Relaxed structures: Pb2Zn2SeTe3

Hydrostatic pressure was applied to Pb2Zn2SeTe3. The atoms and the lattice relaxed at each pressure.

Pb2Zn2SeTe3 (P-4m2), unstable to distortion according to a learned potential, relaxed in r2SCAN (VASP):
{"group": "P-4m2", "cell": {"a": 4.406, "c": 14.294}, "sites": [["Pb", "2g", 0, 0.5, 0.1529], ["Se", "1d", 0, 0, 0.5], ["Te", "1a", 0, 0, 0], ["Te", "2f", 0.5, 0.5, 0.3075], ["Zn", "2g", 0, 0.5, 0.5886]]}

Pb2Zn2SeTe3 (P-4m2), unstable to distortion according to a learned potential, relaxed in LDA (GPAW):
{"group": "P-4m2", "cell": {"a": 4.254, "c": 14.169}, "sites": [["Pb", "2g", 0, 0.5, 0.153], ["Se", "1d", 0, 0, 0.5], ["Te", "1a", 0, 0, 0], ["Te", "2f", 0.5, 0.5, 0.3069], ["Zn", "2g", 0, 0.5, 0.589]]}

Pb2Zn2SeTe3 (P-4m2), at 1.5 GPa, relaxed in r2SCAN (VASP):
{"group": "P-4m2", "cell": {"a": 4.314, "c": 14.321}, "sites": [["Pb", "2g", 0, 0.5, 0.1526], ["Se", "1d", 0, 0, 0.5], ["Te", "1a", 0, 0, 0], ["Te", "2f", 0.5, 0.5, 0.3068], ["Zn", "2g", 0, 0.5, 0.5888]]}

Pb2Zn2SeTe3 (P-4m2), at 1.5 GPa, relaxed in PBEsol (VASP):
{"group": "P-4m2", "cell": {"a": 4.25, "c": 14.294}, "sites": [["Pb", "2g", 0, 0.5, 0.1523], ["Se", "1d", 0, 0, 0.5], ["Te", "1a", 0, 0, 0], ["Te", "2f", 0.5, 0.5, 0.3057], ["Zn", "2g", 0, 0.5, 0.5892]]}

Pb2Zn2SeTe3 (P-4m2), at 1.5 GPa, relaxed in LDA (GPAW):
{"group": "P-4m2", "cell": {"a": 4.17, "c": 14.208}, "sites": [["Pb", "2g", 0, 0.5, 0.1526], ["Se", "1d", 0, 0, 0.5], ["Te", "1a", 0, 0, 0], ["Te", "2f", 0.5, 0.5, 0.306], ["Zn", "2g", 0, 0.5, 0.5893]]}

Pb2Zn2SeTe3 (P-4m2), at 3 GPa, relaxed in r2SCAN (VASP):
{"group": "P-4m2", "cell": {"a": 4.224, "c": 14.382}, "sites": [["Pb", "2g", 0, 0.5, 0.1523], ["Se", "1d", 0, 0, 0.5], ["Te", "1a", 0, 0, 0], ["Te", "2f", 0.5, 0.5, 0.3059], ["Zn", "2g", 0, 0.5, 0.5891]]}

Pb2Zn2SeTe3 (P-4m2), at 3 GPa, relaxed in PBEsol (VASP):
{"group": "P-4m2", "cell": {"a": 4.165, "c": 14.354}, "sites": [["Pb", "2g", 0, 0.5, 0.152], ["Se", "1d", 0, 0, 0.5], ["Te", "1a", 0, 0, 0], ["Te", "2f", 0.5, 0.5, 0.3047], ["Zn", "2g", 0, 0.5, 0.5896]]}

Pb2Zn2SeTe3 (P-4m2), at 3 GPa, relaxed in LDA (GPAW):
{"group": "P-4m2", "cell": {"a": 4.08, "c": 14.281}, "sites": [["Pb", "2g", 0, 0.5, 0.1527], ["Se", "1d", 0, 0, 0.5], ["Te", "1a", 0, 0, 0], ["Te", "2f", 0.5, 0.5, 0.3046], ["Zn", "2g", 0, 0.5, 0.5901]]}

Pb2Zn2SeTe3 (P-4m2), at 6 GPa, relaxed in r2SCAN (VASP):
{"group": "P-4m2", "cell": {"a": 4.087, "c": 14.45}, "sites": [["Pb", "2g", 0, 0.5, 0.1517], ["Se", "1d", 0, 0, 0.5], ["Te", "1a", 0, 0, 0], ["Te", "2f", 0.5, 0.5, 0.3043], ["Zn", "2g", 0, 0.5, 0.5897]]}

Pb2Zn2SeTe3 (P-4m2), at 6 GPa, relaxed in PBEsol (VASP):
{"group": "P-4m2", "cell": {"a": 3.995, "c": 14.496}, "sites": [["Pb", "2g", 0, 0.5, 0.1521], ["Se", "1d", 0, 0, 0.5], ["Te", "1a", 0, 0, 0], ["Te", "2f", 0.5, 0.5, 0.302], ["Zn", "2g", 0, 0.5, 0.5912]]}

Pb2Zn2SeTe3 (P-4m2), at 6 GPa, relaxed in LDA (GPAW):
{"group": "P-4m2", "cell": {"a": 3.947, "c": 14.345}, "sites": [["Pb", "2g", 0, 0.5, 0.1523], ["Se", "1d", 0, 0, 0.5], ["Te", "1a", 0, 0, 0], ["Te", "2f", 0.5, 0.5, 0.3025], ["Zn", "2g", 0, 0.5, 0.5911]]}
